C11H20N2Se3 (P1)

This crystal was built from C11H20N2O3 (P1) by replacing O by Se.

Method
Our DFT code relaxed the cell in rVV10, with our DFT code's soft PAW datasets, plane waves to 420 eV, Gaussian smearing of 0.02 eV. That geometry also served for the hybrid HSE06+D3(BJ) (VASP).

Computing times, on virtual CPUs of a shared Intel Xeon server
Method | k-points | One run
rVV10 (our DFT code) | 4×3×3 | 2.4 min on 1 CPU
r2SCAN+D3(BJ) (VASP) | 4×3×3 | not given
M06-2X (VASP) | 2×2×2 | not given
HSE06+D3(BJ) (VASP) | 2×2×2 | not given
One run is the wall time to compute the 36-atom cell from scratch, at fixed geometry with those k-points, plus any analysis of its bands, orbitals and charges, which differs between methods.

An atom moved by 1.2 Å as the cell relaxed, so its bonds may not be those that it was built with. The formation energy's elemental references include diamond-cubic C.

Structure
The crystal is triclinic (P1). Its primitive cell in POSCAR format:
C11H20N2Se3
1.0
6.2191 -0.3209 -0.1545
-2.4237 7.9107 0.0256
-1.3542 -0.4225 7.7311
H C N Se
20 11 2 3
Direct
0.2659 0.7528 0.4889
0.9859 0.7192 0.5084
0.3275 0.5746 0.7077
0.7643 0.1882 0.273
0.6076 0.1516 0.443
0.1228 0.6269 0.9484
0.9964 0.7459 0.7998
0.4149 0.9316 0.7708
0.7439 0.9369 0.0034
0.6178 0.7267 0.9017
0.5601 0.7711 0.1073
0.2843 0.9431 0.1273
0.1783 0.0332 0.9361
0.4777 0.1159 0.0362
0.3541 0.4682 0.4081
0.2916 0.5938 0.2306
0.1498 0.3663 0.2157
0.7817 0.4314 0.1267
0.9021 0.6559 0.1795
0.6782 0.5278 0.2831
0.0194 0.5059 0.377
0.1553 0.5896 0.69
0.9743 0.4092 0.6596
0.7835 0.1881 0.4151
0.8937 0.0539 0.4783
0.1507 0.7072 0.8372
0.3733 0.868 0.8896
0.5841 0.8221 0.9802
0.3249 0.9966 0.004
0.2177 0.4828 0.3045
0.8318 0.5306 0.2335
0.9192 0.3646 0.4883
0.1128 0.6595 0.5123
0.8623 0.2715 0.8267
0.2109 0.1086 0.5211
0.6847 0.8334 0.4927

Properties
Band gap (eV): rVV10 gives 1.64, HSE06+D3(BJ) gives 2.74
Formation energy (eV/atom): rVV10 gives −0.089
Volume per atom (Å³): rVV10 gives 10.35

In rVV10 the gap is indirect; the valence edge is mainly Se p; the conduction edge is mainly C p and Se p. M06-2X typically makes a semiconductor's gap 2.3 eV too wide. The hybrid M06-2X in the program VASP disagrees on the band gap, giving 5.23 eV. The machine-learned potential SevenNet-0+D3(BJ) has no result, as it relaxes the crystal to another structure.